Relaxed structures: Bi3AsO7

Biaxial strain was applied to Bi3AsO7 in the (001) plane. Positive strain is tensile. The atoms and the rest of the lattice relaxed, so that the only stress is the imposed one.

Bi3AsO7 (P-1), -1% biaxial strain in the (001) plane, relaxed in PBE (VASP):
{"group": "P-1", "cell": {"a": 6.384, "b": 7.07, "c": 7.612, "alpha": 74.75, "beta": 89.74, "gamma": 75.56}, "sites": [["As", "1a", 0, 0, 0], ["As", "1b", 0, 0, 0.5], ["Bi", "2i", 0.2344, 0.5772, 0.3553], ["Bi", "2i", 0.265, 0.5043, 0.8703], ["Bi", "2i", 0.4795, 0.0119, 0.2533], ["O", "2i", 0.0852, 0.9378, 0.2665], ["O", "2i", 0.1162, 0.7254, 0.6032], ["O", "2i", 0.1259, 0.7266, 0.0343], ["O", "2i", 0.2617, 0.0594, 0.9534], ["O", "2i", 0.2651, 0.0531, 0.5172], ["O", "2i", 0.453, 0.3734, 0.1691], ["O", "2i", 0.4633, 0.3436, 0.6514]]}

Bi3AsO7 (P-1), -0.5% biaxial strain in the (001) plane, relaxed in PBE (VASP):
{"group": "P-1", "cell": {"a": 6.416, "b": 7.106, "c": 7.59, "alpha": 74.65, "beta": 89.7, "gamma": 75.56}, "sites": [["As", "1a", 0, 0, 0], ["As", "1b", 0, 0, 0.5], ["Bi", "2i", 0.2346, 0.5793, 0.354], ["Bi", "2i", 0.2656, 0.5055, 0.8702], ["Bi", "2i", 0.481, 0.0115, 0.2531], ["O", "2i", 0.0852, 0.938, 0.2663], ["O", "2i", 0.1144, 0.7261, 0.6034], ["O", "2i", 0.1264, 0.7274, 0.0342], ["O", "2i", 0.2604, 0.0599, 0.9527], ["O", "2i", 0.2651, 0.0512, 0.5176], ["O", "2i", 0.4535, 0.3732, 0.1696], ["O", "2i", 0.4643, 0.3424, 0.653]]}

Bi3AsO7 (P-1), +0.5% biaxial strain in the (001) plane, relaxed in PBE (VASP):
{"group": "P-1", "cell": {"a": 6.48, "b": 7.178, "c": 7.55, "alpha": 74.45, "beta": 89.61, "gamma": 75.56}, "sites": [["As", "1a", 0, 0, 0], ["As", "1b", 0, 0, 0.5], ["Bi", "2i", 0.2349, 0.5837, 0.3517], ["Bi", "2i", 0.2669, 0.5078, 0.87], ["Bi", "2i", 0.4846, 0.0106, 0.2529], ["O", "2i", 0.085, 0.9381, 0.2659], ["O", "2i", 0.1116, 0.7278, 0.6038], ["O", "2i", 0.1273, 0.7292, 0.0338], ["O", "2i", 0.2578, 0.0608, 0.9516], ["O", "2i", 0.2649, 0.0482, 0.5181], ["O", "2i", 0.4542, 0.373, 0.1703], ["O", "2i", 0.4663, 0.3401, 0.6563]]}

Bi3AsO7 (P-1), +1% biaxial strain in the (001) plane, relaxed in PBE (VASP):
{"group": "P-1", "cell": {"a": 6.513, "b": 7.213, "c": 7.532, "alpha": 74.37, "beta": 89.58, "gamma": 75.56}, "sites": [["As", "1a", 0, 0, 0], ["As", "1b", 0, 0, 0.5], ["Bi", "2i", 0.235, 0.5862, 0.3506], ["Bi", "2i", 0.2677, 0.509, 0.87], ["Bi", "2i", 0.4868, 0.0102, 0.2528], ["O", "2i", 0.0848, 0.9382, 0.2657], ["O", "2i", 0.1108, 0.7288, 0.604], ["O", "2i", 0.1274, 0.73, 0.0336], ["O", "2i", 0.2567, 0.0609, 0.9511], ["O", "2i", 0.2646, 0.0471, 0.5182], ["O", "2i", 0.4546, 0.373, 0.1705], ["O", "2i", 0.4672, 0.3387, 0.6581]]}

Bi3AsO7 (P-1), +1% biaxial strain in the (001) plane, other dimensions held, relaxed in PBE (VASP):
{"group": "P-1", "cell": {"a": 6.513, "b": 7.213, "c": 7.575, "alpha": 74.4, "beta": 89.65, "gamma": 75.56}, "sites": [["As", "1a", 0, 0, 0], ["As", "1b", 0, 0, 0.5], ["Bi", "2i", 0.2343, 0.5883, 0.3497], ["Bi", "2i", 0.2681, 0.5096, 0.8695], ["Bi", "2i", 0.4879, 0.0103, 0.2528], ["O", "2i", 0.0844, 0.9384, 0.2655], ["O", "2i", 0.1116, 0.7288, 0.603], ["O", "2i", 0.126, 0.7298, 0.034], ["O", "2i", 0.2576, 0.0593, 0.9519], ["O", "2i", 0.2645, 0.0472, 0.518], ["O", "2i", 0.4544, 0.3725, 0.1691], ["O", "2i", 0.467, 0.3389, 0.6594]]}
